Relaxed structures: ScAlN2

A uniaxial stress strained ScAlN2 along [11-20]. Positive strain is tensile. The atoms and the rest of the lattice relaxed, so that the only stress is the imposed one.

ScAlN2 (P3m1), +1.2% uniaxial strain along [11-20], relaxed in PBE (VASP):
{"group": "Cm", "cell": {"a": 5.77, "b": 3.38, "c": 5.179, "beta": 90.04}, "sites": [["Al", "2a", 0.4998, 0.5, 0.5008], ["N", "2a", 0.334, 0, 0.4059], ["N", "2a", 0.4987, 0.5, 0.8659], ["Sc", "2a", 0.3342, 0, 0.9874]]}

ScAlN2 (P3m1), +2.4% uniaxial strain along [11-20], relaxed in PBE (VASP):
{"group": "Cm", "cell": {"a": 5.756, "b": 3.42, "c": 5.144, "beta": 90.08}, "sites": [["Al", "2a", 0.4995, 0.5, 0.4999], ["N", "2a", 0.3347, 0, 0.407], ["N", "2a", 0.4974, 0.5, 0.8676], ["Sc", "2a", 0.335, 0, 0.9855]]}

ScAlN2 (P3m1), +3.6% uniaxial strain along [11-20], relaxed in PBE (VASP):
{"group": "Cm", "cell": {"a": 5.741, "b": 3.46, "c": 5.107, "beta": 90.1}, "sites": [["Al", "2a", 0.4993, 0.5, 0.499], ["N", "2a", 0.3354, 0, 0.4082], ["N", "2a", 0.496, 0.5, 0.8693], ["Sc", "2a", 0.3359, 0, 0.9834]]}

ScAlN2 (P3m1), +3.6% uniaxial strain along [11-20], other dimensions held, relaxed in PBE (VASP):
{"group": "Cm", "cell": {"a": 5.785, "b": 3.46, "c": 5.21, "beta": 90.0}, "sites": [["Al", "2a", 0.4997, 0.5, 0.4986], ["N", "2a", 0.3349, 0, 0.5942], ["N", "2a", 0.4968, 0.5, 0.133], ["Sc", "2a", 0.3352, 0, 0.0142]]}
